Relaxed structures: InGaNAs

A uniaxial stress strained InGaNAs along [1-100]. Positive strain is tensile. The atoms and the rest of the lattice relaxed, so that the only stress is the imposed one.

InGaNAs (P3m1), +1.2% uniaxial strain along [1-100], relaxed in PBEsol (VASP):
{"group": "Cm", "cell": {"a": 6.319, "b": 3.592, "c": 6.597, "beta": 90.23}, "sites": [["As", "2a", 0.3294, 0, 0.3423], ["Ga", "2a", 0.3358, 0, 0.9612], ["In", "2a", 0.0001, 0, 0.5639], ["N", "2a", 0.0013, 0, 0.8925]]}

InGaNAs (P3m1), +2.4% uniaxial strain along [1-100], relaxed in PBEsol (VASP):
{"group": "Cm", "cell": {"a": 6.394, "b": 3.577, "c": 6.572, "beta": 90.36}, "sites": [["As", "2a", 0.3259, 0, 0.3431], ["Ga", "2a", 0.3383, 0, 0.9614], ["In", "2a", 0.0005, 0, 0.5631], ["N", "2a", 0.002, 0, 0.8925]]}

InGaNAs (P3m1), +3.6% uniaxial strain along [1-100], relaxed in PBEsol (VASP):
{"group": "Cm", "cell": {"a": 6.469, "b": 3.558, "c": 6.55, "beta": 90.47}, "sites": [["As", "2a", 0.3219, 0, 0.3436], ["Ga", "2a", 0.3417, 0, 0.9617], ["In", "2a", 0.0003, 0, 0.5622], ["N", "2a", 0.0027, 0, 0.8925]]}

InGaNAs (P3m1), +3.6% uniaxial strain along [1-100], other dimensions held, relaxed in PBEsol (VASP):
{"group": "Cm", "cell": {"a": 6.469, "b": 3.605, "c": 6.618, "beta": 90.0}, "sites": [["As", "2a", 0.3268, 0, 0.6548], ["Ga", "2a", 0.3384, 0, 0.0386], ["In", "2a", 0.0009, 0, 0.4377], ["N", "2a", 0.0006, 0, 0.1089]]}
